Relaxed structures: Y4SbAsSe2

One point defect at a time was put into Y4SbAsSe2: As-on-Se antisite (site 1 of 2); Y vacancy (next to 2 As, 1 Sb and 3 Se); Y interstitial. The perfect cell has 32 atoms. Its lattice was held, and the atoms relaxed.

A neutral As-on-Se antisite (site 1 of 2) in Y4SbAsSe2 (P2/m), 32-atom cell, relaxed in r2SCAN:
{"group": "C2/m", "cell": {"a": 14.388, "b": 16.678, "c": 8.345, "beta": 124.91}, "sites": [["As", "2b", 0, 0.5, 0], ["As", "2c", 0, 0, 0.5], ["As", "2d", 0, 0.5, 0.5], ["As", "4h", 0, 0.251, 0.5], ["Sb", "8j", 0.2492, 0.1253, 0], ["Se", "2a", 0, 0, 0], ["Se", "4g", 0, 0.2491, 0], ["Se", "8j", 0.2494, 0.1253, 0.4989], ["Y", "4i", 0.2442, 0.5, 0.7375], ["Y", "4i", 0.2478, 0.5, 0.2541], ["Y", "8j", 0.0028, 0.3779, 0.2561], ["Y", "8j", 0.0031, 0.1248, 0.2634], ["Y", "8j", 0.244, 0.2499, 0.7374]]}

A neutral As-on-Se antisite (site 1 of 2) in Y4SbAsSe2 (P2/m), 32-atom cell, relaxed in PBEsol:
{"group": "C2/m", "cell": {"a": 14.181, "b": 16.47, "c": 8.232, "beta": 124.79}, "sites": [["As", "2b", 0, 0.5, 0], ["As", "2c", 0, 0, 0.5], ["As", "2d", 0, 0.5, 0.5], ["As", "4h", 0, 0.251, 0.5], ["Sb", "8j", 0.2493, 0.1253, 0], ["Se", "2a", 0, 0, 0], ["Se", "4g", 0, 0.2493, 0], ["Se", "8j", 0.2497, 0.1251, 0.4993], ["Y", "4i", 0.2452, 0.5, 0.7368], ["Y", "4i", 0.2484, 0.5, 0.2562], ["Y", "8j", 0.0036, 0.3775, 0.2564], ["Y", "8j", 0.004, 0.1249, 0.2626], ["Y", "8j", 0.245, 0.2499, 0.7366]]}

A neutral Y vacancy (next to 2 As, 1 Sb and 3 Se) in Y4SbAsSe2 (P2/m), 32-atom cell, relaxed in r2SCAN:
31
Lattice="-4.7672 0 -6.8497 7.1942 8.3388 0.0087 7.1942 -8.3388 0.0087" pbc="T T T"
Sb 2.426 -4.188 -6.838
Se 6.045 -2.158 -6.782
Sb 9.614 0 -6.827
Se 6.045 2.158 -6.782
Sb 2.426 4.188 -6.838
Y 7.216 -4.198 -5.056
Y 3.61 -2.065 -5.085
Y 0.103 0 -5.096
Y 3.61 2.065 -5.085
Y 7.216 4.198 -5.056
Y 3.556 -6.281 -5.003
Y 7.22 0 -5.035
Y 3.556 6.281 -5.003
Se -2.338 0 -3.46
Se 4.794 -4.172 -3.405
As 1.216 -2.08 -3.406
As 8.369 -2.119 -3.437
Se 4.811 0 -3.41
As 1.216 2.08 -3.406
As 8.369 2.119 -3.437
Se 4.794 4.172 -3.405
Y 5.975 -6.28 -1.765
Y 9.564 -4.103 -1.784
Y 6.051 -2.067 -1.771
Y 2.398 0 -1.786
Y 6.051 2.067 -1.771
Y 9.564 4.103 -1.784
Y 5.975 6.28 -1.765
Sb 7.338 0 -0.084
Se 3.585 -2.073 0.001
Se 3.585 2.073 0.001

A neutral Y vacancy (next to 2 As, 1 Sb and 3 Se) in Y4SbAsSe2 (P2/m), 32-atom cell, relaxed in PBEsol:
31
Lattice="-4.6934 0 -6.7632 7.0904 8.2351 0.0034 7.0904 -8.2351 0.0034" pbc="T T T"
Sb 2.391 -4.136 -6.756
Se -1.162 -2.053 -6.76
Sb 9.481 0 -6.753
Se -1.162 2.053 -6.76
Sb 2.391 4.136 -6.756
Se 5.954 -2.109 -6.718
Se 5.954 2.109 -6.718
Y 0.103 0 -5.051
Y 7.104 -4.133 -4.996
Y 3.569 -2.041 -5.016
Y 7.104 0 -4.985
Y 3.569 2.041 -5.016
Y 7.104 4.133 -4.996
Y 3.526 -6.198 -4.945
Y 3.526 6.198 -4.945
Se 4.728 -4.117 -3.369
As 1.197 -2.055 -3.368
As 8.264 -2.068 -3.38
Se -2.31 0 -3.41
Se 4.742 0 -3.372
As 1.197 2.055 -3.368
As 8.264 2.068 -3.38
Se 4.728 4.117 -3.369
Y 5.88 -6.198 -1.757
Y 9.441 -4.065 -1.762
Y 5.94 -2.044 -1.756
Y 2.378 0 -1.764
Y 5.94 2.044 -1.756
Y 9.441 4.065 -1.762
Y 5.88 6.198 -1.757
Sb 7.272 0 -0.117

A neutral Y interstitial in Y4SbAsSe2 (P2/m), 32-atom cell, relaxed in r2SCAN:
33
Lattice="-4.7672 0 -6.8497 7.1942 8.3388 0.0087 7.1942 -8.3388 0.0087" pbc="T T T"
Se -1.269 -2.085 -6.822
Se -1.157 1.973 -6.824
Se 6.037 2.196 -6.815
Sb 2.429 4.184 -6.838
Sb 2.429 8.325 -6.838
Se 6.4 -2.085 -6.416
Y 3.601 -6.248 -5.057
Y -0.042 -0.087 -5.094
Y 3.601 2.078 -5.057
Y 7.152 4.257 -5.085
Y 7.273 0.172 -4.996
Y 0.079 3.997 -5.005
Y 3.545 6.254 -4.953
Y 3.464 -2.085 -4.71
As 8.303 -2.085 -3.512
As 1.129 1.854 -3.517
As 8.323 2.315 -3.508
Se 4.796 -8.323 -3.431
Se 4.828 -4.223 -3.433
As 1.05 -2.085 -3.379
Se 4.828 0.053 -3.433
Se 4.796 4.154 -3.431
Y 9.646 0.595 -1.956
Y 2.452 3.574 -1.965
Y 5.997 -6.287 -1.791
Y 2.387 -4.073 -1.815
Y 5.772 -2.085 -1.832
Y 2.387 -0.096 -1.815
Y 5.997 2.118 -1.791
Y 5.923 6.254 -1.77
Y 9.007 -2.085 -0.955
Sb 7.22 -4.155 -0.025
Sb 7.22 -0.015 -0.025

A neutral Y interstitial in Y4SbAsSe2 (P2/m), 32-atom cell, relaxed in PBEsol:
33
Lattice="-4.6934 0 -6.7632 7.0904 8.2351 0.0034 7.0904 -8.2351 0.0034" pbc="T T T"
Se -1.25 -2.059 -6.753
Se -1.135 1.94 -6.752
Sb 2.387 4.141 -6.753
Sb 2.387 8.212 -6.753
Se 5.956 2.177 -6.749
Se 6.358 -2.059 -6.31
Y 3.58 -6.174 -5.01
Y -0.062 -0.1 -5.044
Y 3.58 2.057 -5.01
Y 7.028 4.218 -5.041
Y 7.15 0.206 -4.939
Y 0.06 3.911 -4.942
Y 3.518 6.176 -4.892
Y 3.425 -2.059 -4.662
As 8.186 -2.059 -3.476
As 1.128 1.805 -3.482
As 8.218 2.312 -3.478
Se 4.723 -8.218 -3.39
Se 4.752 -4.169 -3.385
Se 4.752 0.051 -3.385
Se 4.723 4.1 -3.39
As 1.04 -2.059 -3.333
Y 9.494 0.582 -1.946
Y 2.404 3.536 -1.949
Y 5.903 -6.214 -1.779
Y 2.361 -4.023 -1.775
Y 5.706 -2.059 -1.813
Y 2.361 -0.094 -1.775
Y 5.903 2.096 -1.779
Y 5.822 6.176 -1.766
Y 8.915 -2.059 -0.935
Sb 7.112 -4.103 -0.025
Sb 7.112 -0.015 -0.025
